Pd4Cu3Al2 (P-3m1)

The starting structure is a calculated one from the Alexandria database (agm005634254).

We optimised the atoms and lattice with plane-wave r2SCAN in our DFT code, keeping the symmetry. For comparison we relaxed it with PBEsol (our DFT code) and the machine-learned potential PET-OMat-S.

Computing times, on virtual CPUs of a shared AMD EPYC server
Method | k-points | One run
r2SCAN (our DFT code) | 9×9×4 | 56 s on 1 CPU
r2SCAN (VASP) | 9×9×4 | not given
PBEsol (our DFT code) | 9×9×4 | 29 s on 1 CPU
r2SCAN+SOC (our DFT code) | 9×9×4 | 62 s on 2 CPUs
HSE06 (our DFT code) | 9×9×4 | 73 s on 8 CPUs
PET-OMat-S | n/a | under 1 s on 1 CPU
One run is the wall time to compute the 9-atom cell from scratch, at fixed geometry with those k-points, plus any analysis of its bands, orbitals and charges, which differs between methods.

The density of states is a broadened average over interpolated bands, and can be 20% or more from the value at the Fermi level itself.

The crystal is trigonal (P-3m1). Its primitive cell in POSCAR format:
Pd4Cu3Al2
1.0
4.1959 0 0
-2.0979 3.6338 0
0 0 7.8928
Al Cu Pd
2 3 4
Direct
0.3333 0.6667 0.778
0.6667 0.3333 0.222
0 0 0
0.3333 0.6667 0.4599
0.6667 0.3333 0.5401
0 0 0.3245
0 0 0.6755
0.3333 0.6667 0.111
0.6667 0.3333 0.889

At 0 K, PBEsol finds no imaginary vibration at the zone centre.

Formation energy (eV/atom): r2SCAN gives −0.543, PBEsol gives −0.541, PET-OMat-S gives −0.532
Volume per atom (Å³): r2SCAN gives 13.37, PBEsol gives 13.20, PET-OMat-S gives 13.76
Bulk modulus (GPa): PBEsol gives 178, PET-OMat-S gives 152
Density of states at E_F (states/eV per atom): r2SCAN gives 0.20, PBEsol gives 0.21
Shear modulus (GPa): PBEsol gives 62, PET-OMat-S gives 43
Debye temperature from elasticity (K): PBEsol gives 363, PET-OMat-S gives 307
Highest phonon at Γ (cm⁻¹): PBEsol gives 293, PET-OMat-S gives 278

It has no band gap in r2SCAN. It has none in HSE06 either.